Crystal record: NdAuCd (P63/mmc)

NdAuCd was built from NdAuSn (P63mc) by replacing Sn by Cd.

VASP relaxed the cell in PBEsol, with PBE PAW potentials (Cd, Nd, Au), a 500 eV cutoff, Gaussian smearing of 0.1 eV. That geometry also served for r2SCAN+D3(BJ) (VASP). A copy was also relaxed with the machine-learned potential MACE-MPA-0.

Computing times, on virtual CPUs of a shared server
Method | k-points | One run
PBEsol (VASP) | 9×9×5 | 4 min on 8 CPUs
r2SCAN+D3(BJ) (VASP) | 9×9×5 | 36 min on 8 CPUs
MACE-MPA-0 | n/a | under 1 s on 1 CPU
One run is the wall time to compute the 6-atom cell from scratch, at fixed geometry with those k-points, plus any analysis of its bands, orbitals and charges, which differs between methods.

A machine-learned potential finds that this structure, once disturbed, distorts and gains at least 32 meV per atom. The density of states is a broadened average over interpolated bands, and can be 20% or more from the value at the Fermi level itself. PBEsol: Without U the 4f levels lie too near the Fermi level. r2SCAN+D3(BJ): Without U the 4f levels lie too near the Fermi level. The spins were started parallel, and another order may lie lower. A review of the runs doubts the density of states, spin moment per atom and formation energy from r2SCAN+D3(BJ) (VASP), as the run may have ended in a false, metastable or unconverged electronic or spin state.

The crystal is hexagonal, P63/mmc (No. 194), with a = 4.867 Å, c = 6.596 Å. Its sites are Cd 2c (1/3, 2/3, 1/4); Nd 2a (0, 0, 0); Au 2d (2/3, 1/3, 1/4).

Formation energy (eV/atom): PBEsol gives −0.577, MACE-MPA-0 gives −0.588
Spin moment per atom (μB): PBEsol gives 1.20, r2SCAN+D3(BJ) gives 1.12
Volume per atom (Å³): PBEsol gives 22.55, MACE-MPA-0 gives 24.55
Bulk modulus (GPa): MACE-MPA-0 gives 58
Density of states at E_F (states/eV per atom): PBEsol gives 2.50, r2SCAN+D3(BJ) gives 0.88

It has no band gap in PBEsol, and the states at the Fermi level are mainly Nd f.

At 0 K, MACE-MPA-0 finds it unstable, with imaginary vibration in a supercell of 48 atoms (down to 32i cm⁻¹).